Monoclinic Na3LiRu4O8 from first principles

Na3LiRu4O8 was built from LiRuO2 (Pnnm) by replacing 75% of the Li by Na in an ordered pattern.

How was it computed?
r2SCAN: meta-GGA DFT (VASP), gave the structure
PBEsol: plane-wave DFT (VASP), relaxed for itself

Computing times, on virtual CPUs of a shared Intel Xeon server
Method | k-points | One run
r2SCAN (VASP) | 7×7×7 | not given
PBEsol (VASP) | 7×7×7 | not given
PBEsol+DMFT (w2dynamics) | 8×8×8 | 23 min on 8 CPUs
One run is the wall time to compute the 16-atom cell from scratch, at fixed geometry with those k-points, plus any analysis of its bands, orbitals and charges, which differs between methods. DMFT's k-points and times are for primitive cells, which can have fewer atoms, and one run covers its bands and all the iterations of its loop.

The density of states is a broadened average over interpolated bands, and can be 20% or more from the value at the Fermi level itself.

Where are the atoms?
The crystal is monoclinic (C2/m). Its primitive cell in extended XYZ format, in Å:
16
Lattice="0 0 5.5964 5.1384 0.0183 2.7982 0.0187 5.3195 2.7982" pbc="T T T"
Na 0 0 0.063
Na 0 0 2.735
Na 2.579 2.669 6.995
Li 2.579 2.669 4.197
O 1.704 1.306 5.57
O 1.704 1.306 2.825
O 3.453 4.032 5.57
O 3.453 4.032 8.421
O 4.282 1.399 6.995
O 4.144 1.514 4.197
O 0.875 3.939 6.995
O 1.014 3.824 4.197
Ru 0.009 2.66 5.596
Ru 0.009 2.66 2.798
Ru 2.621 5.313 9.794
Ru 2.536 0.025 4.197

What does the calculation predict?
Formation energy (eV/atom): r2SCAN gives −1.206, PBEsol gives −1.036
Volume per atom (Å³): r2SCAN gives 9.56, PBEsol gives 9.43
Density of states within 0.4 eV of E_F (states/eV per atom): r2SCAN gives 0.49, PBEsol gives 0.54

It has no band gap in r2SCAN, and the states at the Fermi level are mainly Ru d and O p. The machine-learned potential MACE-MPA-0 has no result, as its cell changes shape by over a third as it relaxes. Dynamical mean-field theory (PBEsol+DMFT in w2dynamics; U = 4.8 eV and J = 0.62 eV on Ru d; a static U of 8 eV on O p) describes the paramagnet at 600 K. Such results depend on U and J, and some true Mott insulators stay metals. The paramagnet is a Fermi liquid. It has a mass enhancement of 1.6 and no large unscreened d moment. These are doubtful, since the loop parted the Ru sites' d counts by 0.4 electrons, which may be an artefact of its fixed density.